Relaxed structures: Rh2In2Sn

The outermost plane of In on both faces of a (10-10) film of Rh2In2Sn was replaced by Al, Ga or Pb. The film has 10 atoms in its cell. They relaxed, at the in-plane lattice that an earlier step gave it.

A (10-10) film of Rh2In2Sn, about 8 Å thick (on the ordered crystal's own axes), relaxed in PBEsol:
10
Lattice="4.4382 0 0 0 5.5238 0 0 0 19.4071" pbc="T T F"
In 0 3.564 6.524
Rh 0 0.896 6.669
Sn 2.219 0.236 7.73
Rh 0 4.736 9.037
In 0 1.973 9.196
In 2.219 3.55 10.211
Rh 2.219 0.787 10.37
Sn 0 5.288 11.677
Rh 2.219 4.628 12.738
In 2.219 1.959 12.883

A (10-10) film of Rh2In2Sn, about 8 Å thick (on the ordered crystal's own axes), with Al for the outermost In, relaxed in PBEsol:
10
Lattice="4.4382 0 0 0 5.5238 0 0 0 19.3583" pbc="T T F"
Rh 0 1.091 6.699
Al 0 3.508 6.855
Sn 2.219 0.282 7.664
Rh 0 4.751 8.943
In 0 1.952 9.272
In 2.219 3.572 10.087
Rh 2.219 0.773 10.416
Sn 0 5.242 11.694
Al 2.219 2.016 12.503
Rh 2.219 4.433 12.659

A (10-10) film of Rh2In2Sn, about 8 Å thick (on the ordered crystal's own axes), with Ga for the outermost In, relaxed in PBEsol:
10
Lattice="4.4382 0 0 0 5.5238 0 0 0 19.3583" pbc="T T F"
Rh 0 1.068 6.709
Ga 0 3.491 6.798
Sn 2.219 0.283 7.693
Rh 0 4.745 8.929
In 0 1.953 9.275
In 2.219 3.571 10.083
Rh 2.219 0.779 10.429
Sn 0 5.241 11.666
Ga 2.219 2.032 12.56
Rh 2.219 4.455 12.649

A (10-10) film of Rh2In2Sn, about 8 Å thick (on the ordered crystal's own axes), with Pb for the outermost In, relaxed in PBEsol:
10
Lattice="4.4382 0 0 0 5.5238 0 0 0 19.3583" pbc="T T F"
Pb 0 3.536 6.345
Rh 0 0.858 6.626
Sn 2.219 0.174 7.744
Rh 0 4.734 8.981
In 0 1.987 9.123
In 2.219 3.536 10.235
Rh 2.219 0.79 10.377
Sn 0 5.35 11.614
Rh 2.219 4.666 12.732
Pb 2.219 1.988 13.013
